Relaxed structures: FeF2

A uniaxial stress strained FeF2 along [110]. Positive strain is tensile. The atoms and the rest of the lattice relaxed, so that the only stress is the imposed one.

FeF2 (P42/mnm), -2% uniaxial strain along [110], spin-polarized, not the ground state, relaxed in PBEsol (VASP):
{"group": "Cmmm", "cell": {"a": 6.925, "b": 7.037, "c": 2.879}, "sites": [["F", "4g", 0.2126, 0.5, 0], ["F", "4j", 0, 0.2132, 0.5], ["Fe", "2a", 0, 0, 0], ["Fe", "2c", 0, 0.5, 0.5]]}

FeF2 (P42/mnm), -1% uniaxial strain along [110], spin-polarized, not the ground state, relaxed in PBEsol (VASP):
{"group": "Cmmm", "cell": {"a": 6.996, "b": 7.055, "c": 2.846}, "sites": [["F", "4g", 0.2139, 0.5, 0], ["F", "4j", 0, 0.2142, 0.5], ["Fe", "2a", 0, 0, 0], ["Fe", "2c", 0, 0.5, 0.5]]}

FeF2 (P42/mnm), +1% uniaxial strain along [110], spin-polarized, not the ground state, relaxed in PBEsol (VASP):
{"group": "Cmmm", "cell": {"a": 7.075, "b": 7.137, "c": 2.796}, "sites": [["F", "4h", 0.2155, 0, 0.5], ["F", "4i", 0, 0.2844, 0], ["Fe", "2a", 0, 0, 0], ["Fe", "2c", 0, 0.5, 0.5]]}

FeF2 (P42/mnm), +2% uniaxial strain along [110], spin-polarized, not the ground state, relaxed in PBEsol (VASP) (doubtful):
{"group": "Cmmm", "cell": {"a": 7.079, "b": 7.208, "c": 2.777}, "sites": [["F", "4h", 0.2159, 0, 0.5], ["F", "4i", 0, 0.2839, 0], ["Fe", "2a", 0, 0, 0], ["Fe", "2c", 0, 0.5, 0.5]]}

FeF2 (P42/mnm), +2% uniaxial strain along [110], other dimensions held, spin-polarized, not the ground state, relaxed in PBEsol (VASP):
{"group": "Cmmm", "cell": {"a": 7.067, "b": 7.208, "c": 2.819}, "sites": [["F", "4h", 0.2145, 0, 0.5], ["F", "4i", 0, 0.2853, 0], ["Fe", "2a", 0, 0, 0], ["Fe", "2c", 0, 0.5, 0.5]]}
